Relaxed structures: W2SSeTe2

The amount of Sb in W2SSeTe2 was varied, by putting it in place of one Te atom (site 1 of 2) in cells of 24 and 12 atoms. In each cell the atoms and the lattice relaxed.

W2SSeTe2 (P3m1), relaxed in LDA (GPAW):
{"group": "P3m1", "cell": {"a": 3.318, "c": 13.148}, "sites": [["S", "1a", 0, 0, 0.1306], ["Se", "1a", 0, 0, 0.3689], ["Te", "1c", "2/3", "1/3", 0.6109], ["Te", "1c", "2/3", "1/3", 0.8942], ["W", "1a", 0, 0, 0.7524], ["W", "1c", "2/3", "1/3", 0.2431]]}

W2SSeTe2 (P3m1), relaxed in HSE06+D3(BJ) (VASP):
{"group": "P3m1", "cell": {"a": 3.301, "c": 12.834}, "sites": [["S", "1a", 0, 0, 0.1277], ["Se", "1a", 0, 0, 0.3723], ["Te", "1c", "2/3", "1/3", 0.6069], ["Te", "1c", "2/3", "1/3", 0.8976], ["W", "1a", 0, 0, 0.7521], ["W", "1c", "2/3", "1/3", 0.2434]]}

Sb substituting for Te (site 1 of 2) in W2SSeTe2 (P3m1), 12.5% Sb, relaxed in rev-vdW-DF2 (VASP):
{"group": "P3m1", "cell": {"a": 6.697, "c": 13.574}, "sites": [["S", "1c", "2/3", "1/3", 0.1324], ["S", "3d", 0.1667, 0.3335, 0.1324], ["Sb", "1a", 0, 0, 0.9018], ["Se", "1c", "2/3", "1/3", 0.3674], ["Se", "3d", 0.1667, 0.3333, 0.3673], ["Te", "1a", 0, 0, 0.6094], ["Te", "3d", 0.0005, 0.5003, 0.8925], ["Te", "3d", 0.0012, 0.5006, 0.6112], ["W", "1a", 0, 0, 0.2432], ["W", "1c", "2/3", "1/3", 0.7521], ["W", "3d", 0.0001, 0.5, 0.2434], ["W", "3d", 0.164, 0.328, 0.7511]]}

Sb substituting for Te (site 1 of 2) in W2SSeTe2 (P3m1), 12.5% Sb, relaxed in LDA (GPAW):
{"group": "P3m1", "cell": {"a": 6.58, "c": 13.283}, "sites": [["S", "1c", "2/3", "1/3", 0.1312], ["S", "3d", 0.1667, 0.3334, 0.1312], ["Sb", "1a", 0, 0, 0.9027], ["Se", "1c", "2/3", "1/3", 0.3685], ["Se", "3d", 0.1667, 0.3333, 0.3685], ["Te", "1a", 0, 0, 0.6085], ["Te", "3d", 0.0006, 0.5003, 0.8936], ["Te", "3d", 0.0012, 0.5006, 0.6101], ["W", "1a", 0, 0, 0.2433], ["W", "1c", "2/3", "1/3", 0.7521], ["W", "3d", 0.0001, 0.5001, 0.2434], ["W", "3d", 0.1643, 0.3286, 0.7511]]}

Sb substituting for Te (site 1 of 2) in W2SSeTe2 (P3m1), 12.5% Sb, relaxed in HSE06+D3(BJ) (VASP):
{"group": "P3m1", "cell": {"a": 6.542, "c": 12.96}, "sites": [["S", "1c", "2/3", "1/3", 0.1283], ["S", "3d", 0.1667, 0.3335, 0.1283], ["Sb", "1a", 0, 0, 0.906], ["Se", "1c", "2/3", "1/3", 0.3721], ["Se", "3d", 0.1667, 0.3333, 0.3721], ["Te", "1a", 0, 0, 0.6047], ["Te", "3d", 0.0003, 0.5002, 0.8973], ["Te", "3d", 0.0013, 0.5006, 0.6057], ["W", "1a", 0, 0, 0.2437], ["W", "1c", "2/3", "1/3", 0.7517], ["W", "3d", 0.0001, 0.5001, 0.2438], ["W", "3d", 0.1648, 0.3296, 0.7507]]}

Sb substituting for Te (site 1 of 2) in W2SSeTe2 (P3m1), 25% Sb, spin-polarized, relaxed in rev-vdW-DF2 (VASP):
12
Lattice="3.3367 0 0 -1.6684 2.8897 0 0 0 27.3297" pbc="T T T"
S 0 0 1.755
W 1.668 0.963 3.264
Se 0 0 4.952
Te 1.668 0.963 8.287
W 0 0 10.185
Sb 1.668 0.963 12.29
S 0 0 15.551
W 1.668 0.963 17.062
Se 0 0 18.748
Te 1.668 0.963 22.055
W 0 0 23.96
Te 1.668 0.963 25.867

Sb substituting for Te (site 1 of 2) in W2SSeTe2 (P3m1), 25% Sb, spin-polarized, relaxed in LDA (GPAW):
12
Lattice="3.28 0 0 -1.64 2.8406 0 0 0 26.7242" pbc="T T T"
S 0 0 1.698
W 1.64 0.947 3.191
Se 0 0 4.858
Te 1.64 0.947 8.095
W 0 0 9.961
Sb 1.64 0.947 12.028
S 0 0 15.189
W 1.64 0.947 16.683
Se 0 0 18.349
Te 1.64 0.947 21.552
W 0 0 23.43
Te 1.64 0.947 25.311
